Relaxed structures: AgSn2Sb

In AgSn2Sb, every Sn atom was replaced by In, Pb or Bi. Each began in the structure of AgSn2Sb, and the atoms and the lattice relaxed within its symmetry.

AgSn2Sb (P4/mmm), relaxed in PBEsol (GPAW):
{"group": "P4/mmm", "cell": {"a": 4.138, "c": 5.953}, "sites": [["Ag", "1a", 0, 0, 0], ["Sb", "1d", 0.5, 0.5, 0.5], ["Sn", "1b", 0, 0, 0.5], ["Sn", "1c", 0.5, 0.5, 0]]}

AgSn2Sb (P4/mmm), relaxed in LDA (VASP):
{"group": "P4/mmm", "cell": {"a": 4.112, "c": 5.923}, "sites": [["Ag", "1a", 0, 0, 0], ["Sb", "1d", 0.5, 0.5, 0.5], ["Sn", "1b", 0, 0, 0.5], ["Sn", "1c", 0.5, 0.5, 0]]}

AgSn2Sb (P4/mmm), relaxed in BEEF-vdW (VASP):
{"group": "P4/mmm", "cell": {"a": 4.299, "c": 6.161}, "sites": [["Ag", "1a", 0, 0, 0], ["Sb", "1d", 0.5, 0.5, 0.5], ["Sn", "1b", 0, 0, 0.5], ["Sn", "1c", 0.5, 0.5, 0]]}

AgSn2Sb (started in P4/mmm), relaxed in r2SCAN (VASP):
{"group": "P2/m", "cell": {"a": 4.176, "b": 4.175, "c": 6.069, "beta": 90.01}, "sites": [["Ag", "1a", 0, 0, 0], ["Sb", "1h", 0.5, 0.5, 0.5], ["Sn", "1c", 0, 0, 0.5], ["Sn", "1e", 0.5, 0.5, 0]]}

AgIn2Sb (P4/mmm), unstable to distortion according to a learned potential, relaxed in PBEsol (GPAW):
{"group": "P4/mmm", "cell": {"a": 4.121, "c": 5.905}, "sites": [["Ag", "1a", 0, 0, 0], ["In", "1b", 0, 0, 0.5], ["In", "1c", 0.5, 0.5, 0], ["Sb", "1d", 0.5, 0.5, 0.5]]}

AgIn2Sb (P4/mmm), unstable to distortion according to a learned potential, relaxed in BEEF-vdW (VASP):
{"group": "P4/mmm", "cell": {"a": 4.303, "c": 6.158}, "sites": [["Ag", "1a", 0, 0, 0], ["In", "1b", 0, 0, 0.5], ["In", "1c", 0.5, 0.5, 0], ["Sb", "1d", 0.5, 0.5, 0.5]]}

AgIn2Sb (P4/mmm), unstable to distortion according to a learned potential, relaxed in r2SCAN (VASP):
{"group": "P4/mmm", "cell": {"a": 4.179, "c": 6.008}, "sites": [["Ag", "1a", 0, 0, 0], ["In", "1b", 0, 0, 0.5], ["In", "1c", 0.5, 0.5, 0], ["Sb", "1d", 0.5, 0.5, 0.5]]}

AgBi2Sb (Pmmm), unstable to distortion according to a learned potential, relaxed in LDA (VASP):
{"group": "Pmmm", "cell": {"a": 4.163, "b": 4.397, "c": 6.033}, "sites": [["Ag", "1a", 0, 0, 0], ["Bi", "1c", 0, 0, 0.5], ["Bi", "1f", 0.5, 0.5, 0], ["Sb", "1h", 0.5, 0.5, 0.5]]}

AgBi2Sb (P2/m), held on the lattice of AgSn2Sb, relaxed in PBEsol (GPAW):
{"group": "P2/m", "cell": {"a": 4.138, "b": 4.138, "c": 5.953, "beta": 90.07}, "sites": [["Ag", "1a", 0, 0, 0], ["Bi", "1c", 0, 0, 0.5], ["Bi", "1e", 0.5, 0.5, 0], ["Sb", "1h", 0.5, 0.5, 0.5]]}

AgBi2Sb (P2/m), held on the lattice of AgSn2Sb, relaxed in BEEF-vdW (VASP):
{"group": "P2/m", "cell": {"a": 4.299, "b": 4.299, "c": 6.161, "beta": 90.07}, "sites": [["Ag", "1a", 0, 0, 0], ["Bi", "1c", 0, 0, 0.5], ["Bi", "1e", 0.5, 0.5, 0], ["Sb", "1h", 0.5, 0.5, 0.5]]}

AgBi2Sb (P2/m), held on the lattice of AgSn2Sb, relaxed in r2SCAN (VASP):
{"group": "P2/m", "cell": {"a": 4.176, "b": 4.176, "c": 6.069, "beta": 90.01}, "sites": [["Ag", "1a", 0, 0, 0], ["Bi", "1c", 0, 0, 0.5], ["Bi", "1e", 0.5, 0.5, 0], ["Sb", "1h", 0.5, 0.5, 0.5]]}
